Relaxed structures: ZrTa2C3

In ZrTa2C3, every Ta atom was replaced by Ti or Hf. Each began in the structure of ZrTa2C3, and the atoms and the lattice relaxed within its symmetry.

ZrTi2C3 (P-3m1), relaxed in r2SCAN (VASP):
{"group": "P-3m1", "cell": {"a": 3.165, "c": 7.714}, "sites": [["C", "1a", 0, 0, 0], ["C", "2d", "1/3", "2/3", 0.3188], ["Ti", "2d", "1/3", "2/3", 0.8406], ["Zr", "1b", 0, 0, 0.5]]}

ZrHf2C3 (P-3m1), relaxed in r2SCAN (VASP):
{"group": "P-3m1", "cell": {"a": 3.296, "c": 8.071}, "sites": [["C", "1a", 0, 0, 0], ["C", "2d", "1/3", "2/3", 0.3297], ["Hf", "2d", "1/3", "2/3", 0.8347], ["Zr", "1b", 0, 0, 0.5]]}

ZrHf2C3 (P-3m1), held on the lattice of ZrTa2C3, relaxed in r2SCAN (VASP):
{"group": "P-3m1", "cell": {"a": 3.21, "c": 7.877}, "sites": [["C", "1a", 0, 0, 0], ["C", "2d", "1/3", "2/3", 0.3299], ["Hf", "2d", "1/3", "2/3", 0.8347], ["Zr", "1b", 0, 0, 0.5]]}
